Relaxed structures: GdNbO4

Films of GdNbO4 with (110) faces were cut to different thicknesses. Each has the bulk's composition, and bare surfaces. The in-plane lattice was held at the bulk's, and all atoms relaxed.

The (110) surface of GdNbO4 (C2/c), 4.8 Å film, spin-polarized, relaxed in PBEsol:
12
Lattice="5.0832 0 0 -2.3143 6.1223 0 0 0 16.5499" pbc="T T F"
O 2.661 3.207 6.231
O 0.663 0.943 6.41
Gd -1.09 4.99 6.771
Nb 1.726 2.139 7.359
O 2.887 0.237 7.467
O 0.27 3.361 7.874
O 2.953 5.074 8.676
O 2.65 2.076 9.083
Nb 3.812 0.174 9.19
Gd -0.77 3.445 9.779
O -0.208 1.37 10.14
O 0.563 5.228 10.319

The (110) surface of GdNbO4 (C2/c), 4.8 Å film, spin-polarized, relaxed in r2SCAN:
12
Lattice="5.1266 -0.0168 0 -2.3543 6.1766 0 0 0 16.5499" pbc="T T F"
O 2.66 3.227 6.243
O 0.659 0.952 6.468
Gd -1.108 5.035 6.762
Nb 1.715 2.179 7.387
O 2.932 0.219 7.465
O 0.259 3.409 7.869
O 2.964 5.079 8.681
O 2.645 2.092 9.085
Nb 3.863 0.132 9.163
Gd -0.795 3.47 9.788
O -0.209 1.377 10.082
O 0.563 5.261 10.307

The (110) surface of GdNbO4 (C2/c), 9.6 Å film, spin-polarized, relaxed in PBEsol:
24
Lattice="5.0832 0 0 -2.3143 6.1223 0 0 0 21.3425" pbc="T T F"
O 2.437 3.086 6.38
Gd -1.174 4.854 6.805
O 0.267 0.83 6.994
O 2.744 0.318 7.272
Nb 1.509 2.15 7.645
O 0.187 3.524 7.93
O 2.833 4.855 8.632
Nb 3.969 0.238 8.736
O 2.685 2.059 9.206
O 0.101 1.431 9.629
O 0.497 5.576 9.96
Gd -0.791 3.593 10.081
Gd 1.7 1.032 11.261
O -1.902 5.172 11.382
O 0.808 3.195 11.713
O 3.308 2.566 12.137
Nb 2.023 4.388 12.607
O 0.845 5.892 12.711
O 0.722 1.101 13.413
Nb -0.6 2.475 13.697
O 3.249 4.308 14.07
O 0.642 3.795 14.349
Gd -0.231 5.894 14.538
O 3.555 1.539 14.963

The (110) surface of GdNbO4 (C2/c), 9.6 Å film, spin-polarized, relaxed in r2SCAN:
24
Lattice="5.1266 -0.0168 0 -2.3543 6.1766 0 0 0 21.3425" pbc="T T F"
O 2.513 3.129 6.335
Gd -1.125 4.924 6.779
O 0.379 0.86 6.971
O 2.871 0.307 7.247
Nb 1.57 2.21 7.603
O 0.23 3.551 7.919
O 2.876 4.89 8.602
Nb 4.031 0.191 8.744
O 2.68 2.079 9.192
O 0.053 1.426 9.665
O 0.487 5.625 9.955
Gd -0.805 3.61 10.083
Gd 1.707 1.048 11.26
O -1.94 5.209 11.388
O 0.849 3.232 11.677
O 3.349 2.562 12.151
Nb 1.997 4.449 12.599
O 0.798 5.927 12.74
O 0.671 1.106 13.424
Nb -0.669 2.447 13.74
O 3.157 4.334 14.096
O 0.522 3.797 14.372
Gd -0.328 5.91 14.563
O 3.515 1.512 15.008

The (110) surface of GdNbO4 (C2/c), 14.4 Å film, spin-polarized, relaxed in PBEsol:
36
Lattice="5.0832 0 0 -2.3143 6.1223 0 0 0 26.1351" pbc="T T F"
O 2.438 3.077 6.379
Gd -1.181 4.85 6.797
O 0.263 0.828 6.991
O 2.74 0.306 7.288
Nb 1.505 2.147 7.647
O 0.186 3.527 7.92
O 2.832 4.856 8.627
Nb 3.973 0.244 8.743
O 2.694 2.055 9.196
O 0.119 1.439 9.622
O 0.524 5.579 9.998
Gd -0.801 3.599 10.067
Gd 1.714 1.03 11.283
O -1.932 5.189 11.35
O 0.777 3.224 11.753
O 3.313 2.59 12.034
Nb 1.956 4.506 12.58
O 0.77 5.91 12.812
O 0.594 1.028 13.324
Nb -0.592 2.432 13.555
O 3.134 4.347 14.101
O 0.587 3.714 14.382
O 3.296 1.749 14.785
Gd -0.35 5.908 14.852
O 0.84 1.359 16.137
Gd 2.164 3.339 16.068
O 1.245 5.499 16.513
O -1.33 4.883 16.939
Nb 4.788 0.572 17.392
O 3.615 2.082 17.508
O 1.177 3.411 18.215
Nb -0.141 4.791 18.488
O 0.939 0.51 18.847
O 1.101 6.11 19.144
Gd 2.545 2.087 19.338
O -1.074 3.861 19.756

The (110) surface of GdNbO4 (C2/c), 14.4 Å film, spin-polarized, relaxed in r2SCAN:
36
Lattice="5.1266 -0.0168 0 -2.3543 6.1766 0 0 0 26.1351" pbc="T T F"
O 2.545 3.129 6.323
Gd -1.099 4.93 6.757
O 0.411 0.868 6.95
O 2.901 0.301 7.249
Nb 1.596 2.216 7.592
O 0.261 3.564 7.897
O 2.908 4.9 8.582
Nb 4.066 0.204 8.741
O 2.718 2.081 9.171
O 0.104 1.444 9.64
O 0.544 5.632 9.98
Gd -0.785 3.622 10.055
Gd 1.746 1.046 11.27
O -1.947 5.23 11.336
O 0.829 3.26 11.735
O 3.384 2.587 12.03
Nb 1.964 4.566 12.564
O 0.761 5.951 12.816
O 0.591 1.035 13.319
Nb -0.612 2.42 13.571
O 3.096 4.382 14.105
O 0.524 3.726 14.4
O 3.299 1.756 14.799
Gd -0.393 5.941 14.865
Gd 2.138 3.364 16.08
O 0.809 1.355 16.155
O 1.248 5.543 16.495
O -1.366 4.905 16.964
Nb 4.768 0.589 17.394
O 3.571 2.069 17.553
O 1.092 3.423 18.238
Nb -0.244 4.77 18.543
O 0.805 0.508 18.886
O 0.942 6.119 19.185
Gd 2.452 2.057 19.378
O -1.193 3.858 19.812
